Relaxed structures: ScAuO2

In ScAuO2, every Sc atom was replaced by Al or Y. Each began in the structure of ScAuO2, and the atoms and the lattice relaxed within its symmetry.

ScAuO2 (P63/mmc), relaxed in PBEsol (Quantum ESPRESSO):
{"group": "P6_3/mmc", "cell": {"a": 3.213, "c": 12.126}, "sites": [["Au", "2c", "1/3", "2/3", 0.25], ["O", "4f", "1/3", "2/3", 0.0821], ["Sc", "2a", 0, 0, 0]]}

AlAuO2 (P63/mmc), relaxed in PBEsol (Quantum ESPRESSO):
{"group": "P6_3/mmc", "cell": {"a": 2.898, "c": 12.207}, "sites": [["Al", "2a", 0, 0, 0], ["Au", "2c", "1/3", "2/3", 0.25], ["O", "4f", "1/3", "2/3", 0.0777]]}

YAuO2 (P63/mmc), relaxed in PBEsol (Quantum ESPRESSO):
{"group": "P6_3/mmc", "cell": {"a": 3.533, "c": 11.983}, "sites": [["Au", "2c", "1/3", "2/3", 0.25], ["O", "4f", "1/3", "2/3", 0.0821], ["Y", "2a", 0, 0, 0]]}

YAuO2 (P63/mmc), held on the lattice of ScAuO2, relaxed in PBEsol (Quantum ESPRESSO):
{"group": "P6_3/mmc", "cell": {"a": 3.213, "c": 12.126}, "sites": [["Au", "2c", "1/3", "2/3", 0.25], ["O", "4f", "1/3", "2/3", 0.0885], ["Y", "2a", 0, 0, 0]]}
